Relaxed structures: GeSi3

In GeSi3, one Si atom in 24 (site 1 of 3) was replaced by B or P. All runs used one cell of 32 atoms, in which the atoms and the lattice relaxed.

GeSi3 (P-6m2), relaxed in r2SCAN (VASP):
{"group": "P-6m2", "cell": {"a": 3.867, "c": 12.786}, "sites": [["Ge", "2g", 0, 0, 0.4038], ["Si", "2g", 0, 0, 0.0928], ["Si", "2h", "1/3", "2/3", 0.1542], ["Si", "2h", "1/3", "2/3", 0.3393]]}

GeSi3 (P-6m2), relaxed in PBEsol (GPAW):
{"group": "P-6m2", "cell": {"a": 3.872, "c": 12.784}, "sites": [["Ge", "2g", 0, 0, 0.4037], ["Si", "2g", 0, 0, 0.0928], ["Si", "2h", "1/3", "2/3", 0.1538], ["Si", "2h", "1/3", "2/3", 0.3389]]}

B substituting for Si (site 1 of 3) in GeSi3 (P-6m2), 1 in 24, relaxed in r2SCAN (VASP):
{"group": "P3m1", "cell": {"a": 7.648, "c": 12.708}, "sites": [["B", "1a", 0, 0, 0.9079], ["Ge", "1a", 0, 0, 0.4036], ["Ge", "1a", 0, 0, 0.5943], ["Ge", "3d", 0.002, 0.501, 0.4049], ["Ge", "3d", 0.0029, 0.5015, 0.5981], ["Si", "1a", 0, 0, 0.072], ["Si", "1c", "2/3", "1/3", 0.1543], ["Si", "1c", "2/3", "1/3", 0.3396], ["Si", "1c", "2/3", "1/3", 0.6627], ["Si", "1c", "2/3", "1/3", 0.8475], ["Si", "3d", 0.0003, 0.5002, 0.0911], ["Si", "3d", 0.0036, 0.5018, 0.9059], ["Si", "3d", 0.1508, 0.3016, 0.8532], ["Si", "3d", 0.1634, 0.3268, 0.15], ["Si", "3d", 0.1646, 0.3292, 0.6674], ["Si", "3d", 0.166, 0.3319, 0.3356]]}

B substituting for Si (site 1 of 3) in GeSi3 (P-6m2), 1 in 24, relaxed in PBEsol (GPAW):
{"group": "P3m1", "cell": {"a": 7.652, "c": 12.71}, "sites": [["B", "1a", 0, 0, 0.9077], ["Ge", "1a", 0, 0, 0.4038], ["Ge", "1a", 0, 0, 0.5945], ["Ge", "3d", 0.0022, 0.5011, 0.405], ["Ge", "3d", 0.0033, 0.5016, 0.5983], ["Si", "1a", 0, 0, 0.0709], ["Si", "1c", "2/3", "1/3", 0.1538], ["Si", "1c", "2/3", "1/3", 0.339], ["Si", "1c", "2/3", "1/3", 0.6635], ["Si", "1c", "2/3", "1/3", 0.8484], ["Si", "3d", 0.0005, 0.5003, 0.0909], ["Si", "3d", 0.0045, 0.5022, 0.9054], ["Si", "3d", 0.15, 0.3, 0.8542], ["Si", "3d", 0.163, 0.3261, 0.1492], ["Si", "3d", 0.1645, 0.3291, 0.6685], ["Si", "3d", 0.1659, 0.3318, 0.3347]]}

P substituting for Si (site 1 of 3) in GeSi3 (P-6m2), 1 in 24, relaxed in r2SCAN (VASP):
{"group": "P3m1", "cell": {"a": 7.74, "c": 12.699}, "sites": [["Ge", "1a", 0, 0, 0.404], ["Ge", "1a", 0, 0, 0.5977], ["Ge", "3d", 0.0006, 0.5003, 0.5972], ["Ge", "3d", 0.001, 0.5005, 0.403], ["P", "1a", 0, 0, 0.9056], ["Si", "1a", 0, 0, 0.0896], ["Si", "1c", "2/3", "1/3", 0.1546], ["Si", "1c", "2/3", "1/3", 0.3402], ["Si", "1c", "2/3", "1/3", 0.6601], ["Si", "1c", "2/3", "1/3", 0.8457], ["Si", "3d", 0.1659, 0.3318, 0.3381], ["Si", "3d", 0.1665, 0.333, 0.1514], ["Si", "3d", 0.1666, 0.3331, 0.662], ["Si", "3d", 0.1681, 0.3361, 0.8477], ["Si", "3d", 0.5005, 0.001, 0.0932], ["Si", "3d", 0.5012, 0.0023, 0.9082]]}

P substituting for Si (site 1 of 3) in GeSi3 (P-6m2), 1 in 24, relaxed in PBEsol (GPAW):
{"group": "P3m1", "cell": {"a": 7.751, "c": 12.691}, "sites": [["Ge", "1a", 0, 0, 0.4041], ["Ge", "1a", 0, 0, 0.5979], ["Ge", "3d", 0.0008, 0.5004, 0.5973], ["Ge", "3d", 0.0013, 0.5007, 0.4028], ["P", "1a", 0, 0, 0.9053], ["Si", "1a", 0, 0, 0.0893], ["Si", "1c", "2/3", "1/3", 0.1545], ["Si", "1c", "2/3", "1/3", 0.3402], ["Si", "1c", "2/3", "1/3", 0.6601], ["Si", "1c", "2/3", "1/3", 0.8458], ["Si", "3d", 0.1658, 0.3316, 0.3375], ["Si", "3d", 0.1664, 0.3329, 0.1507], ["Si", "3d", 0.1665, 0.3331, 0.6625], ["Si", "3d", 0.1679, 0.3358, 0.8484], ["Si", "3d", 0.5006, 0.0012, 0.0934], ["Si", "3d", 0.5014, 0.0027, 0.9083]]}
